Orthorhombic Gd3Au3Ga8 from first principles

The starting structure is that of Ho3Ir3Ga8 (Immm), with Ho replaced by Gd, and Ir replaced by Au.

Method
VASP relaxed the atoms and the lattice in PBE+U, with PBE PAW potentials (Ga_d, Gd, Au), a 520 eV cutoff, Gaussian smearing of 0.1 eV, U = 6 eV on Gd f and 7×7×7 k-points along the computed cell's own vectors. The spins are collinear and spin–orbit coupling is left out, so no moment has an orbital part. An atom's moment is the part within a sphere round it, so the atoms' moments needn't add up to the cell's. In a test, a search of spin orders like the one below ended with antiparallel spins for three in four known antiferromagnets, and with parallel ones for seven in eight ferromagnets.

Computing times, on virtual CPUs of a shared server
Method | k-points | Work | Runs | Total CPU time
PBE+U (VASP) | 7×7×7 | 1 cell of 14 atoms, relaxed | 6 | 53 h
A total includes any relaxation, mostly from another method's geometry, and further runs for band edges, spin states, other properties or references, whose cells and meshes can differ.

The PBE+U formation energy is against the pure elements, each relaxed by the same method, and has no fitted corrections. In a test on known compounds, such values lay typically 0.05 eV per atom from measured enthalpies, and over 0.18 in one case of ten. It doesn't show whether the crystal is stable against other compounds.

Results
Property | Method and value
Net spin moment of the 14-atom cell | PBE+U gives 21.56 μB
Formation energy | PBE+U gives −0.540 eV/atom
Volume | PBE+U gives 19.51 Å³ per atom

In PBE+U the state given has parallel spins, and no gap or one of under 0.1 eV. Its spins started with sizes of 7 μB on Gd. The crystal was first relaxed from a start with parallel spins, and two other patterns of signs were then tried at that geometry. The first state is the one given. The nearest other had antiparallel spins that cancel, and lay within 1 meV per atom of Gd of it, above or below. So small a difference leaves the true order open. The relaxation kept the symmetry of the atoms and their starting spins. Any distortions of under 0.02 Å were then averaged out.

Structure
The crystal is orthorhombic, Immm (No. 71), with a = 4.365 Å, b = 9.732 Å, c = 12.858 Å. These and the sites are of the conventional cell, and the computed one has 14 atoms.

Element | Site | Position | Spin moment in PBE+U (μB)
Ga | 8l | 0, 0.2801, 0.3600 | −0.02
Ga | 8l | 0, 0.3710, 0.1633 | −0.02
Gd | 2c | 0, 0, 1/2 | 6.94
Gd | 4i | 0, 0, 0.1917 | 6.93
Au | 2b | 1/2, 0, 0 | 0.01
Au | 4g | 0, 0.2110, 0 | 0.00